Crystal record: Ta4MoC4 (I4/m)

The starting structure is a calculated one from the Alexandria database (agm006044750).

How was it computed?
Structure relaxed by r2SCAN in our DFT code. Relaxed separately: PBEsol (our DFT code) and the machine-learned potential PET-OMAD-S.

Computing times, on virtual CPUs of a shared Intel Xeon server
Method | k-points | One run
r2SCAN (our DFT code) | 9×9×9 | 1.7 min on 1 CPU
r2SCAN (VASP) | 9×9×9 | not given
PBEsol (our DFT code) | 9×9×9 | 79 s on 1 CPU
HSE06 (our DFT code) | 9×9×9 | 1.9 min on 8 CPUs
PET-OMAD-S | n/a | under 1 s on 1 CPU
PBEsol+DMFT (w2dynamics) | 10×10×10 | not given
One run is the wall time to compute the 9-atom cell from scratch, at fixed geometry with those k-points, plus any analysis of its bands, orbitals and charges, which differs between methods. DMFT's k-points and times are for primitive cells, which can have fewer atoms, and one run covers its bands and all the iterations of its loop.

The formation energy's elemental references include diamond-cubic C. The density of states is a broadened average over interpolated bands, and can be 20% or more from the value at the Fermi level itself.

Where are the atoms?
data_Ta4MoC4
_symmetry_space_group_name_H-M 'I4/m'
_symmetry_Int_Tables_number 87
_cell_length_a 6.94
_cell_length_b 6.94
_cell_length_c 4.445
_cell_angle_alpha 90
_cell_angle_beta 90
_cell_angle_gamma 90
loop_
_atom_site_label
_atom_site_fract_x
_atom_site_fract_y
_atom_site_fract_z
C1 0.3005 0.0986 0
Mo1 0 0 0
Ta1 0.1938 0.3929 0

What does the calculation predict?
Formation energy (eV/atom): r2SCAN gives −0.671, PBEsol gives −0.635, PET-OMAD-S gives −0.634
Volume per atom (Å³): r2SCAN gives 11.90, PBEsol gives 11.71, PET-OMAD-S gives 11.68
Bulk modulus (GPa): PBEsol gives 299, PET-OMAD-S gives 274
Density of states at E_F (states/eV per atom): r2SCAN gives 0.24, PBEsol gives 0.25
Shear modulus (GPa): PBEsol gives 200, PET-OMAD-S gives 149
Debye temperature from elasticity (K): PBEsol gives 555, PET-OMAD-S gives 481
Highest phonon at Γ (cm⁻¹): PBEsol gives 741, PET-OMAD-S gives 740

It has no band gap in r2SCAN, and the states at the Fermi level are mainly Ta d and Mo d. It has none in HSE06 either. Dynamical mean-field theory (PBEsol+DMFT in w2dynamics; U = 3.2 eV and J = 0.53 eV on Mo d) describes the paramagnet at 600 K. Such results depend on U and J. The paramagnet is a Fermi liquid. It has a mass enhancement of 1.0 and no large unscreened d moment.

What is known of its stability?
At 0 K, PBEsol finds no imaginary vibration at the zone centre.